Crystal record: AgCuHgPbS4 (I-4)

This crystal was modelled from AgCuHgSnS4 (I-4) by replacing Sn by Pb.

We optimised the atoms and lattice with plane-wave r2SCAN in VASP, keeping the symmetry. For comparison we relaxed it with PBEsol (GPAW) and the machine-learned potential PET-OMAD-S.

Computing times, on virtual CPUs of a shared Intel Xeon server
Method | k-points | One run
r2SCAN (VASP) | 9×9×9 | not given
r2SCAN (GPAW) | 9×9×9 | 8.5 min on 8 CPUs
PBEsol (GPAW) | 9×9×9 | 3 min on 8 CPUs
PET-OMAD-S | n/a | under 1 s on 1 CPU
One run is the wall time to compute the 8-atom cell from scratch, at fixed geometry with those k-points, plus any analysis of its bands, orbitals and charges, which differs between methods.

The formation energy's elemental references include the S8 molecule. The density of states is a broadened average over interpolated bands, and can be 20% or more from the value at the Fermi level itself.

The crystal is tetragonal (I-4). Its primitive cell in extended XYZ format, in Å:
8
Lattice="-2.9069 2.9069 5.6254 2.9069 -2.9069 5.6254 2.9069 2.9069 -5.6254" pbc="T T T"
S 1.344 -1.344 6.88
S 1.563 1.563 -1.254
S 1.563 4.251 1.254
S 1.344 1.344 4.371
Cu 0 0 5.625
Ag 0 0 0
Pb 0 2.907 2.813
Hg 2.907 0 2.813

At 0 K, PET-OMAD-S finds no imaginary vibration in a supercell of 64 atoms.

Property | Method and value
Formation energy (eV/atom) | r2SCAN gives −0.246, PBEsol gives −0.197, PET-OMAD-S gives −0.182
Volume per atom (Å³) | r2SCAN gives 23.77, PBEsol gives 23.18, PET-OMAD-S gives 23.08
Bulk modulus (GPa) | PET-OMAD-S gives 60
Density of states at E_F (states/eV per atom) | r2SCAN gives 0.16, PBEsol gives 0.22

It has no band gap in r2SCAN, and the states at the Fermi level are mainly S p and Cu d.